Tetragonal LaCdZnAl2 from first principles

This crystal was built from LaAuZnAl2 (I-4m2) by replacing Au by Cd.

Method
We optimised the atoms and lattice with plane-wave r2SCAN, keeping the symmetry. For comparison we relaxed it with the hybrid HSE06.

Computing times, on virtual CPUs of a shared AMD EPYC server
Method | k-points | One run
r2SCAN | 9×9×9 | 60 s on 1 CPU
r2SCAN+D4 | 9×9×9 | 33 s on 1 CPU
HSE06 | 7×7×7 | 52 s on 4 CPUs
One run is the wall time to compute the 5-atom cell from scratch, at fixed geometry with those k-points, plus any analysis of its bands, orbitals and charges, which differs between methods.

The plasma energy is the unscreened one, from the bands' slopes on the Fermi surface, which was sampled on a fine grid of its own, and not on the k-mesh. It is not the plasmon's energy, which is shifted by transitions between bands. Among metals that have been measured, Drude fits to optical data mostly come within 10% of such values for simple and noble metals. They are up to about 40% lower for transition metals and their compounds, and lower still for strongly correlated ones. The mean over directions is a root mean square. The resistivity is only the part that phonons cause in a perfect, ordered crystal, by the Boltzmann equation with harmonic phonons and no thermal expansion. In tests, half of 74 compounds measured 1.1 to 2 times r2SCAN's value, or 1.2 to 2.1 times PBEsol's, in part from their defects. A quarter measured more, carbides often several times as much, and a few about a third less than was computed. The mean over directions is the inverse of the mean conductivity, and is near a polycrystal's value. HSE06 tends to make a metal's bands too wide and its moments too large, so a GGA is often nearer to measurement.

Structure
data_LaCdZnAl2
_symmetry_space_group_name_H-M 'I-4m2'
_symmetry_Int_Tables_number 119
_cell_length_a 4.403
_cell_length_b 4.403
_cell_length_c 11.151
_cell_angle_alpha 90
_cell_angle_beta 90
_cell_angle_gamma 90
loop_
_atom_site_label
_atom_site_fract_x
_atom_site_fract_y
_atom_site_fract_z
Al1 0 0 0.3853
Zn1 0 0.5 0.25
La1 0 0 0
Cd1 0.5 0 0.25

Properties
Formation energy (eV/atom): r2SCAN gives −0.408, HSE06 gives −0.428
Volume per atom (Å³): r2SCAN gives 21.62, HSE06 gives 21.79
Resistivity from phonons at 300 K (mean over directions), in μΩ cm: r2SCAN gives 14.4
Drude plasma energy (mean over directions), in eV: r2SCAN gives 4.61

It has no band gap in r2SCAN. It has none in HSE06 either.

Stability
At 0 K, r2SCAN finds no imaginary vibration in a supercell of 135 atoms.